Crystal record: PbMg2IBr5 (Pm)

This crystal was modelled from PbCd2I6 (R3m; itself made from CdI2 by substitution) by replacing Cd by Mg, then replacing 83.3% of the I by Br in an ordered pattern.

Method
Structure relaxed by PBE+D3(BJ) in the program VASP. Also run on that structure: the hybrid HSE06@PBE (GPAW).

Computing times, on virtual CPUs of a shared server
Method | k-points | One run
PBE+D3(BJ) (VASP) | 5×3×1 | not given
TPSS (VASP) | 5×3×1 | not given
HSE06@PBE (GPAW) | 3×2×1 | 2.2 min on 6 CPUs
One run is the wall time to compute the 18-atom cell from scratch, at fixed geometry with those k-points, plus any analysis of its bands, orbitals and charges, which differs between methods.

The HSE06@PBE k-mesh misses a band edge, which was reached by a step of 0.09 eV along the PBE+D3(BJ) bands. Spin-orbit coupling is left out of the properties listed below, though the crystal holds I and Pb. The formation energy's elemental references include the Br2 molecule and the I2 molecule.

Structure
The crystal is monoclinic (Pm). Its primitive cell in fractional coordinates:
a, b, c = 4.025, 6.936, 19.746 Å; α, β, γ = 96.69°, 90°, 90°
Mg 0 0.9895 0.9882
Mg 0.5 0.4981 0.9875
Mg 0.5 0.0525 0.6784
Mg 0 0.5614 0.679
Br 0.5 0.851 0.0618
Br 0.5 0.1373 0.9154
Br 0 0.6355 0.914
Br 0 0.1432 0.4291
Br 0.5 0.6521 0.4331
Br 0 0.8652 0.6048
Br 0 0.2486 0.7511
Br 0.5 0.7477 0.7525
Br 0 0.7487 0.2339
Br 0.5 0.2537 0.2379
I 0 0.3559 0.075
I 0.5 0.3613 0.5914
Pb 0.5 0.9458 0.3309
Pb 0 0.4526 0.3362

Properties
Property | PBE+D3(BJ) | HSE06@PBE
Band gap (eV) | 2.76 | 3.56
Formation energy (eV/atom) | −1.431 | n/a
Volume per atom (Å³) | 30.42 | n/a

In PBE+D3(BJ) the gap is nearly direct in this ordered cell; the valence edge is mainly Br p; the conduction edge is mainly Br p and Pb p. Local-orbital PBEsol+D3(BJ) in the program SIESTA disagrees on the volume per atom, giving 27.89 Å³.

Stability
At 0 K, the machine-learned potential PET-OMat-S+D3(BJ) finds no imaginary vibration in a supercell of 72 atoms. Its PBE+D3(BJ) energy of mixing from PbMg2I6 and PbMg2Br6 in the R3m structure is +11 meV/atom.